Relaxed structures: Pb3Cd3S2Se4

Biaxial strain was applied to Pb3Cd3S2Se4 in the (110) plane. Positive strain is tensile. Indices refer to the conventional cell of the ordered crystal (P4mm). The atoms and the rest of the lattice relaxed, so that the only stress is the imposed one.

Pb3Cd3S2Se4 (P4mm), unstable to distortion according to a learned potential, relaxed in rev-vdW-DF2 (CP2K) (doubtful: the result may have an error that comes from the set-up or the analysis):
{"group": "P4mm", "cell": {"a": 4.228, "c": 17.57}, "sites": [["Cd", "1a", 0, 0, 0.3237], ["Cd", "1a", 0, 0, 0.9968], ["Cd", "1b", 0.5, 0.5, 0.8389], ["Pb", "1a", 0, 0, 0.6794], ["Pb", "1b", 0.5, 0.5, 0.1623], ["Pb", "1b", 0.5, 0.5, 0.4991], ["S", "1a", 0, 0, 0.1618], ["S", "1a", 0, 0, 0.8435], ["Se", "1a", 0, 0, 0.4889], ["Se", "1b", 0.5, 0.5, 0.3307], ["Se", "1b", 0.5, 0.5, 0.6824], ["Se", "1b", 0.5, 0.5, 0.9923]]}

Pb3Cd3S2Se4 (P4mm), -1.6% biaxial strain in the (110) plane, relaxed in r2SCAN (VASP) (doubtful: the result may have an error that comes from the set-up or the analysis):
{"group": "Cmm2", "cell": {"a": 5.85, "b": 5.983, "c": 17.115}, "sites": [["Cd", "2a", 0, 0, 0.3236], ["Cd", "2a", 0, 0, 0.9976], ["Cd", "2b", 0, 0.5, 0.8389], ["Pb", "2a", 0, 0, 0.6798], ["Pb", "2b", 0, 0.5, 0.1622], ["Pb", "2b", 0, 0.5, 0.4993], ["S", "2a", 0, 0, 0.1616], ["S", "2a", 0, 0, 0.8434], ["Se", "2a", 0, 0, 0.4874], ["Se", "2b", 0, 0.5, 0.3307], ["Se", "2b", 0, 0.5, 0.6831], ["Se", "2b", 0, 0.5, 0.9923]]}

Pb3Cd3S2Se4 (P4mm), -1.6% biaxial strain in the (110) plane, relaxed in PBE (VASP) (doubtful: the result may have an error that comes from the set-up or the analysis):
{"group": "Cmm2", "cell": {"a": 5.891, "b": 6.028, "c": 17.243}, "sites": [["Cd", "2a", 0, 0, 0.3236], ["Cd", "2a", 0, 0, 0.9975], ["Cd", "2b", 0, 0.5, 0.8384], ["Pb", "2a", 0, 0, 0.6801], ["Pb", "2b", 0, 0.5, 0.1621], ["Pb", "2b", 0, 0.5, 0.4993], ["S", "2a", 0, 0, 0.1616], ["S", "2a", 0, 0, 0.8436], ["Se", "2a", 0, 0, 0.489], ["Se", "2b", 0, 0.5, 0.3306], ["Se", "2b", 0, 0.5, 0.6819], ["Se", "2b", 0, 0.5, 0.9921]]}

Pb3Cd3S2Se4 (P4mm), -0.8% biaxial strain in the (110) plane, relaxed in r2SCAN (VASP) (doubtful: the result may have an error that comes from the set-up or the analysis):
{"group": "Cmm2", "cell": {"a": 5.897, "b": 5.963, "c": 17.254}, "sites": [["Cd", "2a", 0, 0, 0.3235], ["Cd", "2a", 0, 0, 0.9974], ["Cd", "2b", 0, 0.5, 0.8392], ["Pb", "2a", 0, 0, 0.6808], ["Pb", "2b", 0, 0.5, 0.1621], ["Pb", "2b", 0, 0.5, 0.4986], ["S", "2a", 0, 0, 0.1615], ["S", "2a", 0, 0, 0.8436], ["Se", "2a", 0, 0, 0.4867], ["Se", "2b", 0, 0.5, 0.3304], ["Se", "2b", 0, 0.5, 0.6839], ["Se", "2b", 0, 0.5, 0.9923]]}

Pb3Cd3S2Se4 (P4mm), -0.8% biaxial strain in the (110) plane, relaxed in PBE (VASP) (doubtful: the result may have an error that comes from the set-up or the analysis):
{"group": "Cmm2", "cell": {"a": 5.939, "b": 6.006, "c": 17.383}, "sites": [["Cd", "2a", 0, 0, 0.3236], ["Cd", "2a", 0, 0, 0.9972], ["Cd", "2b", 0, 0.5, 0.8387], ["Pb", "2a", 0, 0, 0.6809], ["Pb", "2b", 0, 0.5, 0.1621], ["Pb", "2b", 0, 0.5, 0.4987], ["S", "2a", 0, 0, 0.1616], ["S", "2a", 0, 0, 0.8437], ["Se", "2a", 0, 0, 0.4886], ["Se", "2b", 0, 0.5, 0.3304], ["Se", "2b", 0, 0.5, 0.6825], ["Se", "2b", 0, 0.5, 0.992]]}

Pb3Cd3S2Se4 (P4mm), +0.8% biaxial strain in the (110) plane, relaxed in r2SCAN (VASP) (doubtful: the result may have an error that comes from the set-up or the analysis):
{"group": "Cmm2", "cell": {"a": 5.933, "b": 5.992, "c": 17.532}, "sites": [["Cd", "2a", 0, 0, 0.0026], ["Cd", "2a", 0, 0, 0.677], ["Cd", "2b", 0, 0.5, 0.1596], ["Pb", "2a", 0, 0, 0.3158], ["Pb", "2b", 0, 0.5, 0.5034], ["Pb", "2b", 0, 0.5, 0.8381], ["S", "2a", 0, 0, 0.1553], ["S", "2a", 0, 0, 0.8394], ["Se", "2a", 0, 0, 0.5169], ["Se", "2b", 0, 0.5, 0.0077], ["Se", "2b", 0, 0.5, 0.3135], ["Se", "2b", 0, 0.5, 0.6707]]}

Pb3Cd3S2Se4 (P4mm), +0.8% biaxial strain in the (110) plane, relaxed in PBE (VASP) (doubtful: the result may have an error that comes from the set-up or the analysis):
{"group": "Cmm2", "cell": {"a": 5.969, "b": 6.035, "c": 17.664}, "sites": [["Cd", "2a", 0, 0, 0.0031], ["Cd", "2a", 0, 0, 0.6766], ["Cd", "2b", 0, 0.5, 0.1605], ["Pb", "2a", 0, 0, 0.3164], ["Pb", "2b", 0, 0.5, 0.5032], ["Pb", "2b", 0, 0.5, 0.8382], ["S", "2a", 0, 0, 0.1558], ["S", "2a", 0, 0, 0.8388], ["Se", "2a", 0, 0, 0.5132], ["Se", "2b", 0, 0.5, 0.008], ["Se", "2b", 0, 0.5, 0.3157], ["Se", "2b", 0, 0.5, 0.6705]]}

Pb3Cd3S2Se4 (P4mm), +1.6% biaxial strain in the (110) plane, relaxed in r2SCAN (VASP) (doubtful: the result may have an error that comes from the set-up or the analysis):
{"group": "Cmm2", "cell": {"a": 5.917, "b": 6.04, "c": 17.671}, "sites": [["Cd", "2a", 0, 0, 0.0021], ["Cd", "2a", 0, 0, 0.6776], ["Cd", "2b", 0, 0.5, 0.1587], ["Pb", "2a", 0, 0, 0.3132], ["Pb", "2b", 0, 0.5, 0.5052], ["Pb", "2b", 0, 0.5, 0.8384], ["S", "2a", 0, 0, 0.1544], ["S", "2a", 0, 0, 0.8401], ["Se", "2a", 0, 0, 0.5193], ["Se", "2b", 0, 0.5, 0.0075], ["Se", "2b", 0, 0.5, 0.3117], ["Se", "2b", 0, 0.5, 0.6717]]}

Pb3Cd3S2Se4 (P4mm), +1.6% biaxial strain in the (110) plane, relaxed in PBE (VASP) (doubtful: the result may have an error that comes from the set-up or the analysis):
{"group": "Cmm2", "cell": {"a": 5.954, "b": 6.083, "c": 17.804}, "sites": [["Cd", "2a", 0, 0, 0.0028], ["Cd", "2a", 0, 0, 0.677], ["Cd", "2b", 0, 0.5, 0.1598], ["Pb", "2a", 0, 0, 0.3139], ["Pb", "2b", 0, 0.5, 0.505], ["Pb", "2b", 0, 0.5, 0.8385], ["S", "2a", 0, 0, 0.1551], ["S", "2a", 0, 0, 0.8393], ["Se", "2a", 0, 0, 0.5152], ["Se", "2b", 0, 0.5, 0.0079], ["Se", "2b", 0, 0.5, 0.3141], ["Se", "2b", 0, 0.5, 0.6713]]}

Pb3Cd3S2Se4 (P4mm), +1.6% biaxial strain in the (110) plane, relaxed in rev-vdW-DF2 (CP2K) (doubtful: the result may have an error that comes from the set-up or the analysis):
{"group": "Cmm2", "cell": {"a": 5.948, "b": 6.076, "c": 17.851}, "sites": [["Cd", "2a", 0, 0, 0.0037], ["Cd", "2a", 0, 0, 0.6766], ["Cd", "2b", 0, 0.5, 0.1605], ["Pb", "2a", 0, 0, 0.3185], ["Pb", "2b", 0, 0.5, 0.5023], ["Pb", "2b", 0, 0.5, 0.8378], ["S", "2a", 0, 0, 0.1562], ["S", "2a", 0, 0, 0.8382], ["Se", "2a", 0, 0, 0.5123], ["Se", "2b", 0, 0.5, 0.0078], ["Se", "2b", 0, 0.5, 0.3161], ["Se", "2b", 0, 0.5, 0.6698]]}

Pb3Cd3S2Se4 (P4mm), +1.6% biaxial strain in the (110) plane, other dimensions held, relaxed in r2SCAN (VASP) (doubtful: the result may have an error that comes from the set-up or the analysis):
{"group": "Cmm2", "cell": {"a": 5.945, "b": 6.04, "c": 17.671}, "sites": [["Cd", "2a", 0, 0, 0.0021], ["Cd", "2a", 0, 0, 0.6778], ["Cd", "2b", 0, 0.5, 0.1585], ["Pb", "2a", 0, 0, 0.3127], ["Pb", "2b", 0, 0.5, 0.5056], ["Pb", "2b", 0, 0.5, 0.8385], ["S", "2a", 0, 0, 0.1542], ["S", "2a", 0, 0, 0.8402], ["Se", "2a", 0, 0, 0.5197], ["Se", "2b", 0, 0.5, 0.0075], ["Se", "2b", 0, 0.5, 0.3114], ["Se", "2b", 0, 0.5, 0.6718]]}

Pb3Cd3S2Se4 (P4mm), +1.6% biaxial strain in the (110) plane, other dimensions held, relaxed in PBE (VASP) (doubtful: the result may have an error that comes from the set-up or the analysis):
{"group": "Cmm2", "cell": {"a": 5.987, "b": 6.083, "c": 17.804}, "sites": [["Cd", "2a", 0, 0, 0.0028], ["Cd", "2a", 0, 0, 0.6771], ["Cd", "2b", 0, 0.5, 0.1596], ["Pb", "2a", 0, 0, 0.3134], ["Pb", "2b", 0, 0.5, 0.5055], ["Pb", "2b", 0, 0.5, 0.8386], ["S", "2a", 0, 0, 0.1548], ["S", "2a", 0, 0, 0.8394], ["Se", "2a", 0, 0, 0.5157], ["Se", "2b", 0, 0.5, 0.008], ["Se", "2b", 0, 0.5, 0.3137], ["Se", "2b", 0, 0.5, 0.6715]]}
